Magnetic moments of Lu2FeAs2 (Cmc21)

The starting structure is that of Tb2NiAs2 (P63mc), with Ni replaced by Fe, and Tb replaced by Lu.

Method
VASP relaxed the atoms and the lattice in PBE, with PBE PAW potentials (Fe_pv, As, Lu_3), a 520 eV cutoff, Gaussian smearing of 0.1 eV and 7×4×2 k-points along the computed cell's own vectors. The spins are collinear and spin–orbit coupling is left out, so no moment has an orbital part. An atom's moment is the part within a sphere round it, so the atoms' moments needn't add up to the cell's. In a test, such moments on V to Ni lay typically 0.2 to 0.4 μB from measured ordered moments. In a test, a search of spin orders like the one below ended with antiparallel spins for three in four known antiferromagnets, and with parallel ones for seven in eight ferromagnets.

Computing times, on virtual CPUs of a shared Intel Xeon server
Method | k-points | Work | Runs | Total CPU time
PBE (VASP) | 7×4×2 | 1 cell of 20 atoms, relaxed | 16 | 9 h
A total includes any relaxation, mostly from another method's geometry, and further runs for band edges, spin states, other properties or references, whose cells and meshes can differ.

A machine-learned potential finds that the relaxed structure, once disturbed, distorts and gains about 36 meV per atom or more. The relaxed crystal lies within 0.1 Å of the higher symmetry P63mc. In a test of crystals so near a higher symmetry, about one in twenty had stopped over 1 meV per atom short of its minimum. The PBE formation energy is against the pure elements, each relaxed by the same method, and has no fitted corrections. In a test on known compounds, such values lay typically 0.05 eV per atom from measured enthalpies, and over 0.18 in one case of ten. It doesn't show whether the crystal is stable against other compounds.

Structure
The crystal is orthorhombic (Cmc21). Its 20-atom cell in POSCAR format:
Lu2FeAs2
1.0
4.1469 0 0
0 7.2219 0
0 0 13.0768
Fe As Lu
4 8 8
Direct
0 0.0007 0.5099
0 0.9993 0.0099
0.5 0.5007 0.5099
0.5 0.4993 0.0099
0 0.3327 0.479
0.5 0.1673 0.979
0 0.0006 0.2269
0 0.9994 0.7269
0.5 0.8327 0.479
0 0.6673 0.979
0.5 0.5006 0.2269
0.5 0.4994 0.7269
0 0.3333 0.1189
0.5 0.1667 0.6189
0 0.3319 0.8496
0.5 0.1681 0.3496
0.5 0.8333 0.1189
0 0.6667 0.6189
0.5 0.8319 0.8496
0 0.6681 0.3496

Spin moments in μB, in the same order of atoms:
PBE: 1.66 −1.66 −1.66 1.66 0.00 0.00 0.00 0.00 0.00 0.00 0.00 0.00 −0.02 −0.02 −0.01 −0.01 0.02 0.02 0.01 0.01

Results
Net spin moment of the 20-atom cell: PBE gives 0.00 μB
Formation energy: PBE gives −0.946 eV/atom
Volume: PBE gives 19.58 Å³ per atom

In PBE the state given has antiparallel spins that cancel, and no gap or one of under 0.1 eV. Its spins started with sizes of 3 μB on Fe. The cell was doubled to hold this order. The crystal was first relaxed from a start with parallel spins, and two other patterns of signs were then tried at that geometry. The lower lay 26 meV per atom of Fe below the first state, so it was relaxed in its turn and is the one given. The first had parallel spins, with a net moment of 7.57 μB for this cell. An order that wasn't tried may lie lower. The relaxation kept the symmetry of the atoms and their starting spins. Any distortions of under 0.02 Å were then averaged out. The crystal started in the space group P63mc and ended in Cmc21. That change may belong to this one state at 0 K, and need not be seen in a sample.